Relaxed structures: V3Pd

In V3Pd, a fraction x of the V atoms was replaced by Cr. Every composition used one cell of 8 atoms with 6 of these sites, and the atoms and the lattice relaxed.

V3Pd (Pm-3n), relaxed in rev-vdW-DF2 (VASP):
{"group": "Pm-3n", "cell": {"a": 4.78}, "sites": [["Pd", "2a", 0, 0, 0], ["V", "6c", 0, 0.5, 0.25]]}

V5CrPd2 (P-4m2), spin-polarized, relaxed in rev-vdW-DF2 (VASP) (doubtful):
{"group": "P-4m2", "cell": {"a": 4.765, "c": 4.754}, "sites": [["Cr", "1a", 0, 0, 0], ["Pd", "2g", 0, 0.5, 0.254], ["V", "1d", 0, 0, 0.5], ["V", "4k", 0.2509, 0.5, 0.7553]]}

V3Cr3Pd2 (R32), spin-polarized, relaxed in rev-vdW-DF2 (VASP) (doubtful):
{"group": "R32", "cell": {"a": 6.629, "c": 8.184}, "sites": [["Cr", "9e", 0, 0.2392, 0.5], ["Pd", "6c", 0, 0, 0.2413], ["V", "9d", 0, 0.7412, 0]]}

V3Cr3Pd2 (R32), spin-polarized, relaxed in r2SCAN (our DFT code) (doubtful):
{"group": "R32", "cell": {"a": 6.81, "c": 8.33}, "sites": [["Cr", "9e", 0, 0.2472, 0.5], ["Pd", "6c", 0, 0, 0.2504], ["V", "9d", 0, 0.7476, 0]]}

VCr5Pd2 (P-4m2), relaxed in rev-vdW-DF2 (VASP):
{"group": "P-4m2", "cell": {"a": 4.599, "c": 4.769}, "sites": [["Cr", "1c", 0.5, 0.5, 0.5], ["Cr", "4j", 0, 0.2687, 0.72], ["Pd", "2g", 0, 0.5, 0.2237], ["V", "1b", 0.5, 0.5, 0]]}

VCr5Pd2 (P-4m2), relaxed in r2SCAN (our DFT code):
{"group": "P-4m2", "cell": {"a": 4.61, "c": 4.75}, "sites": [["Cr", "1c", 0.5, 0.5, 0.5], ["Cr", "4j", 0, 0.2667, 0.7208], ["Pd", "2g", 0, 0.5, 0.2241], ["V", "1b", 0.5, 0.5, 0]]}

VCr5Pd2 (P-4m2), relaxed in HSE06 (our DFT code):
{"group": "P-4m2", "cell": {"a": 4.611, "c": 4.687}, "sites": [["Cr", "1c", 0.5, 0.5, 0.5], ["Cr", "4j", 0, 0.244, 0.7044], ["Pd", "2g", 0, 0.5, 0.2095], ["V", "1b", 0.5, 0.5, 0]]}

Cr3Pd (Pm-3n), relaxed in rev-vdW-DF2 (VASP):
{"group": "Pm-3n", "cell": {"a": 4.614}, "sites": [["Cr", "6c", 0, 0.5, 0.25], ["Pd", "2a", 0, 0, 0]]}
